Relaxed structures: K2CaC2O6

Biaxial strain was applied to K2CaC2O6 in the (0001) plane. Positive strain is tensile. The atoms and the rest of the lattice relaxed, so that the only stress is the imposed one.

K2CaC2O6 (R-3m), relaxed in LDA (Quantum ESPRESSO):
{"group": "R-3m", "cell": {"a": 5.287, "c": 17.361}, "sites": [["C", "6c", 0, 0, 0.4142], ["Ca", "3a", 0, 0, 0], ["K", "6c", 0, 0, 0.2081], ["O", "18h", 0.0527, 0.5263, 0.2521]]}

K2CaC2O6 (R-3m), -3% biaxial strain in the (0001) plane, relaxed in r2SCAN (VASP):
{"group": "R-3m", "cell": {"a": 5.234, "c": 18.66}, "sites": [["C", "6c", 0, 0, 0.4139], ["Ca", "3a", 0, 0, 0], ["K", "6c", 0, 0, 0.2039], ["O", "18h", 0.0489, 0.5244, 0.2522]]}

K2CaC2O6 (R-3m), -3% biaxial strain in the (0001) plane, relaxed in LDA (Quantum ESPRESSO):
{"group": "R-3m", "cell": {"a": 5.128, "c": 18.093}, "sites": [["C", "6c", 0, 0, 0.4152], ["Ca", "3a", 0, 0, 0], ["K", "6c", 0, 0, 0.2034], ["O", "18h", 0.0448, 0.5224, 0.2509]]}

K2CaC2O6 (R-3m), -1.5% biaxial strain in the (0001) plane, relaxed in r2SCAN (VASP):
{"group": "R-3m", "cell": {"a": 5.315, "c": 18.304}, "sites": [["C", "6c", 0, 0, 0.4134], ["Ca", "3a", 0, 0, 0], ["K", "6c", 0, 0, 0.206], ["O", "18h", 0.0528, 0.5264, 0.2527]]}

K2CaC2O6 (R-3m), -1.5% biaxial strain in the (0001) plane, relaxed in LDA (Quantum ESPRESSO):
{"group": "R-3m", "cell": {"a": 5.207, "c": 17.72}, "sites": [["C", "6c", 0, 0, 0.4148], ["Ca", "3a", 0, 0, 0], ["K", "6c", 0, 0, 0.2055], ["O", "18h", 0.0488, 0.5244, 0.2514]]}

K2CaC2O6 (R-3m), +1.5% biaxial strain in the (0001) plane, relaxed in r2SCAN (VASP):
{"group": "R-3m", "cell": {"a": 5.477, "c": 17.644}, "sites": [["C", "6c", 0, 0, 0.4121], ["Ca", "3a", 0, 0, 0], ["K", "6c", 0, 0, 0.2119], ["O", "18h", 0.0603, 0.5302, 0.2543]]}

K2CaC2O6 (R-3m), +1.5% biaxial strain in the (0001) plane, relaxed in LDA (Quantum ESPRESSO):
{"group": "R-3m", "cell": {"a": 5.365, "c": 17.021}, "sites": [["C", "6c", 0, 0, 0.4135], ["Ca", "3a", 0, 0, 0], ["K", "6c", 0, 0, 0.2111], ["O", "18h", 0.0564, 0.5282, 0.2529]]}

K2CaC2O6 (R-3m), +3% biaxial strain in the (0001) plane, relaxed in r2SCAN (VASP):
{"group": "R-3m", "cell": {"a": 5.558, "c": 17.358}, "sites": [["C", "6c", 0, 0, 0.4111], ["Ca", "3a", 0, 0, 0], ["K", "6c", 0, 0, 0.2157], ["O", "18h", 0.0639, 0.532, 0.2554]]}

K2CaC2O6 (R-3m), +3% biaxial strain in the (0001) plane, relaxed in LDA (Quantum ESPRESSO):
{"group": "R-3m", "cell": {"a": 5.445, "c": 16.693}, "sites": [["C", "6c", 0, 0, 0.4126], ["Ca", "3a", 0, 0, 0], ["K", "6c", 0, 0, 0.2147], ["O", "18h", 0.0601, 0.53, 0.2539]]}

K2CaC2O6 (R-3m), +3% biaxial strain in the (0001) plane, other dimensions held, relaxed in r2SCAN (VASP):
{"group": "R-3m", "cell": {"a": 5.558, "c": 17.969}, "sites": [["C", "6c", 0, 0, 0.4102], ["Ca", "3a", 0, 0, 0], ["K", "6c", 0, 0, 0.2147], ["O", "18h", 0.0637, 0.5319, 0.2562]]}

K2CaC2O6 (R-3m), +3% biaxial strain in the (0001) plane, other dimensions held, relaxed in LDA (Quantum ESPRESSO):
{"group": "R-3m", "cell": {"a": 5.445, "c": 17.365}, "sites": [["C", "6c", 0, 0, 0.4118], ["Ca", "3a", 0, 0, 0], ["K", "6c", 0, 0, 0.2126], ["O", "18h", 0.0597, 0.5299, 0.2546]]}
